Relaxed structures: In4Ga2P3As3

In In4Ga2P3As3, a fraction x of the Ga atoms was replaced by B. Every composition used one cell of 12 atoms with 2 of these sites, and the atoms and the lattice relaxed.

In4Ga2P3As3 (Cm), relaxed in LDA (CP2K):
{"group": "Cm", "cell": {"a": 13.608, "b": 4.09, "c": 11.624, "beta": 115.35}, "sites": [["As", "2a", 0, 0.5, 0.3873], ["As", "2a", 0.1596, 0, 0.6978], ["As", "2a", 0.3417, 0.5, 0.0386], ["Ga", "2a", 0.0037, 0, 0], ["Ga", "2a", 0.4961, 0.5, 0.5011], ["In", "2a", 0.1615, 0.5, 0.8336], ["In", "2a", 0.1666, 0.5, 0.3309], ["In", "2a", 0.3324, 0, 0.1684], ["In", "2a", 0.3392, 0, 0.6679], ["P", "2a", 0.0002, 0.5, 0.8879], ["P", "2a", 0.1586, 0, 0.1977], ["P", "2a", 0.3403, 0.5, 0.5389]]}

In4GaBP3As3 (Cm), relaxed in PBEsol (VASP):
{"group": "Cm", "cell": {"a": 13.284, "b": 3.991, "c": 11.539, "beta": 115.48}, "sites": [["As", "2a", 0.1636, 0, 0.9623], ["As", "2a", 0.3533, 0.5, 0.3273], ["As", "2a", 0.4973, 0, 0.5884], ["B", "2a", 0.0021, 0, 0.4939], ["Ga", "2a", 0.4986, 0.5, 0], ["In", "2a", 0.1592, 0.5, 0.342], ["In", "2a", 0.1636, 0.5, 0.8197], ["In", "2a", 0.332, 0, 0.6593], ["In", "2a", 0.3433, 0, 0.1775], ["P", "2a", 0.0039, 0.5, 0.1151], ["P", "2a", 0.1382, 0, 0.4662], ["P", "2a", 0.3449, 0.5, 0.7983]]}

In4GaBP3As3 (Cm), relaxed in LDA (CP2K):
{"group": "Cm", "cell": {"a": 13.194, "b": 3.966, "c": 11.457, "beta": 115.49}, "sites": [["As", "2a", 0.1636, 0, 0.9623], ["As", "2a", 0.3536, 0.5, 0.3274], ["As", "2a", 0.4971, 0, 0.5883], ["B", "2a", 0.0022, 0, 0.4939], ["Ga", "2a", 0.4986, 0.5, 0], ["In", "2a", 0.1595, 0.5, 0.3421], ["In", "2a", 0.1634, 0.5, 0.8196], ["In", "2a", 0.332, 0, 0.6591], ["In", "2a", 0.3433, 0, 0.1778], ["P", "2a", 0.0039, 0.5, 0.1152], ["P", "2a", 0.1382, 0, 0.4661], ["P", "2a", 0.3447, 0.5, 0.7982]]}

In4B2P3As3 (Cm), relaxed in PBEsol (VASP):
{"group": "Cm", "cell": {"a": 12.988, "b": 3.829, "c": 11.349, "beta": 115.95}, "sites": [["As", "2a", 0.0014, 0.5, 0.5919], ["As", "2a", 0.1425, 0, 0.9677], ["As", "2a", 0.3558, 0.5, 0.3236], ["B", "2a", 0.005, 0, 0.4954], ["B", "2a", 0.495, 0.5, 0.995], ["In", "2a", 0.1551, 0.5, 0.3276], ["In", "2a", 0.1647, 0.5, 0.8294], ["In", "2a", 0.3381, 0, 0.671], ["In", "2a", 0.3424, 0, 0.1661], ["P", "2a", 0.1432, 0, 0.4674], ["P", "2a", 0.3581, 0.5, 0.8257], ["P", "2a", 0.4985, 0, 0.0891]]}

In4B2P3As3 (Cm), relaxed in LDA (CP2K):
{"group": "Cm", "cell": {"a": 12.897, "b": 3.805, "c": 11.268, "beta": 115.95}, "sites": [["As", "2a", 0.144, 0, 0.6762], ["As", "2a", 0.3575, 0.5, 0.0322], ["As", "2a", 0.4987, 0, 0.4082], ["B", "2a", 0.005, 0, 0.0049], ["B", "2a", 0.495, 0.5, 0.5047], ["In", "2a", 0.1576, 0.5, 0.8337], ["In", "2a", 0.1619, 0.5, 0.3291], ["In", "2a", 0.3354, 0, 0.1706], ["In", "2a", 0.3447, 0, 0.6723], ["P", "2a", 0.0014, 0.5, 0.9109], ["P", "2a", 0.1419, 0, 0.1744], ["P", "2a", 0.3569, 0.5, 0.5327]]}
